Relaxed structures: Au3Ag2Sn

Biaxial strain was applied to Au3Ag2Sn in the (001) plane. Positive strain is tensile. Indices refer to the conventional cell of the ordered crystal (C2/m). The atoms and the rest of the lattice relaxed, so that the only stress is the imposed one.

Au3Ag2Sn (C2/m), unstable to distortion according to a learned potential, relaxed in r2SCAN:
{"group": "C2/m", "cell": {"a": 8.997, "b": 4.949, "c": 5.775, "beta": 120.27}, "sites": [["Ag", "4i", 0.1645, 0.5, 0.5086], ["Au", "2c", 0, 0, 0.5], ["Au", "4i", 0.1701, 0.5, 0.0181], ["Sn", "2a", 0, 0, 0]]}

Au3Ag2Sn (C2/m), -0.5% biaxial strain in the (001) plane, relaxed in r2SCAN:
{"group": "C2/m", "cell": {"a": 8.954, "b": 4.923, "c": 5.783, "beta": 119.9}, "sites": [["Ag", "4i", 0.1653, 0.5, 0.5096], ["Au", "2c", 0, 0, 0.5], ["Au", "4i", 0.1703, 0.5, 0.0186], ["Sn", "2a", 0, 0, 0]]}

Au3Ag2Sn (C2/m), -0.5% biaxial strain in the (001) plane, relaxed in PBEsol:
{"group": "C2/m", "cell": {"a": 8.932, "b": 4.856, "c": 5.728, "beta": 120.69}, "sites": [["Ag", "4i", 0.1643, 0.5, 0.5067], ["Au", "2c", 0, 0, 0.5], ["Au", "4i", 0.1699, 0.5, 0.0161], ["Sn", "2a", 0, 0, 0]]}

Au3Ag2Sn (C2/m), -1% biaxial strain in the (001) plane, relaxed in r2SCAN:
{"group": "C2/m", "cell": {"a": 8.909, "b": 4.898, "c": 5.79, "beta": 119.46}, "sites": [["Ag", "4i", 0.1662, 0.5, 0.5113], ["Au", "2c", 0, 0, 0.5], ["Au", "4i", 0.1707, 0.5, 0.0199], ["Sn", "2a", 0, 0, 0]]}

Au3Ag2Sn (C2/m), -1% biaxial strain in the (001) plane, relaxed in PBEsol:
{"group": "C2/m", "cell": {"a": 8.887, "b": 4.831, "c": 5.738, "beta": 120.43}, "sites": [["Ag", "4i", 0.1648, 0.5, 0.507], ["Au", "2c", 0, 0, 0.5], ["Au", "4i", 0.17, 0.5, 0.0162], ["Sn", "2a", 0, 0, 0]]}

Au3Ag2Sn (C2/m), -1.5% biaxial strain in the (001) plane, relaxed in r2SCAN:
{"group": "C2/m", "cell": {"a": 8.865, "b": 4.874, "c": 5.795, "beta": 118.96}, "sites": [["Ag", "4i", 0.1672, 0.5, 0.5137], ["Au", "2c", 0, 0, 0.5], ["Au", "4i", 0.1712, 0.5, 0.0218], ["Sn", "2a", 0, 0, 0]]}

Au3Ag2Sn (C2/m), -1.5% biaxial strain in the (001) plane, relaxed in PBEsol:
{"group": "C2/m", "cell": {"a": 8.842, "b": 4.807, "c": 5.748, "beta": 120.17}, "sites": [["Ag", "4i", 0.1652, 0.5, 0.5074], ["Au", "2c", 0, 0, 0.5], ["Au", "4i", 0.1701, 0.5, 0.0165], ["Sn", "2a", 0, 0, 0]]}

Au3Ag2Sn (C2/m), -1.5% biaxial strain in the (001) plane, other dimensions held, relaxed in r2SCAN:
{"group": "C2/m", "cell": {"a": 8.864, "b": 4.874, "c": 5.752, "beta": 119.88}, "sites": [["Ag", "4i", 0.1657, 0.5, 0.5088], ["Au", "2c", 0, 0, 0.5], ["Au", "4i", 0.1698, 0.5, 0.0165], ["Sn", "2a", 0, 0, 0]]}

Au3Ag2Sn (C2/m), -1.5% biaxial strain in the (001) plane, other dimensions held, relaxed in PBEsol:
{"group": "C2/m", "cell": {"a": 8.842, "b": 4.807, "c": 5.696, "beta": 120.57}, "sites": [["Ag", "4i", 0.165, 0.5, 0.5066], ["Au", "2c", 0, 0, 0.5], ["Au", "4i", 0.1694, 0.5, 0.0145], ["Sn", "2a", 0, 0, 0]]}
